Crystal record: CdIrF6 (R-3)

This crystal was modelled from HgRhF6 (R-3) by replacing Rh by Ir, then replacing Hg by Cd.

Method
r2SCAN: meta-GGA DFT (our DFT code), gave the structure
HSE06: hybrid DFT (our DFT code), relaxed for itself
PBEsol: plane-wave DFT (our DFT code), relaxed for itself

Computing times, on virtual CPUs of a shared AMD EPYC server
Method | k-points | One run
r2SCAN (our DFT code) | 10×10×10 | 2.8 min on 1 CPU
PBEsol (our DFT code) | 10×10×10 | 91 s on 1 CPU
TM (VASP) | 10×10×10 | not given
r2SCAN+D3(BJ) (our DFT code) | 10×10×10 | 94 s on 1 CPU
HSE06 (our DFT code) | 3×3×3 | 42 s on 1 CPU
One run is the wall time to compute the 8-atom cell from scratch, at fixed geometry with those k-points, plus any analysis of its bands, orbitals and charges, which differs between methods. Semilocal runs correct the energies, forces and stresses of HSE06 (our DFT code) for a coarse k-mesh, and a single run's time leaves them out.

Spin-orbit coupling is left out of the properties listed below, though the crystal holds Ir. The HSE06 k-mesh is coarse, which can put its gap about 0.05 eV off. Bulk CdIrF6 was computed with parallel spins. At its relaxed geometry under PBEsol, the lower of two antiparallel starts ends about 15 meV per magnetic atom higher, and no other order was tried. A review of the runs doubts the spin moment per atom from LDA (SIESTA), as the smearing may have much effect on the result.

Structure
The crystal is trigonal (R-3). Its primitive cell in extended XYZ format, in Å:
8
Lattice="2.5716 1.4847 4.8756 -2.5716 1.4847 4.8756 0 -2.9695 4.8756" pbc="T T T"
F -0.753 -1.376 8.46
F 0.753 1.376 6.167
F -0.815 1.34 8.46
F 0.815 -1.34 6.167
F 1.568 0.036 8.46
F -1.568 -0.036 6.167
Ir 0 0 7.313
Cd 0 0 0

Stability
At 0 K, PBEsol finds no imaginary vibration at the zone centre.

Properties
Property | Method and value
Band gap (eV) | r2SCAN gives 0.47, HSE06 gives 2.12, PBEsol gives 0.00
Formation energy (eV/atom) | r2SCAN gives −1.976, HSE06 gives −1.899, PBEsol gives −1.711
Spin moment per atom (μB) | r2SCAN gives 0.12, HSE06 gives 0.12, PBEsol gives 0.12
Volume per atom (Å³) | r2SCAN gives 13.96, HSE06 gives 15.15, PBEsol gives 14.13

In r2SCAN the valence edge is mainly Ir d and F p; the conduction edge is mainly Ir d and F p. Local-orbital LDA in the program SIESTA disagrees on the volume per atom, giving 12.04 Å³.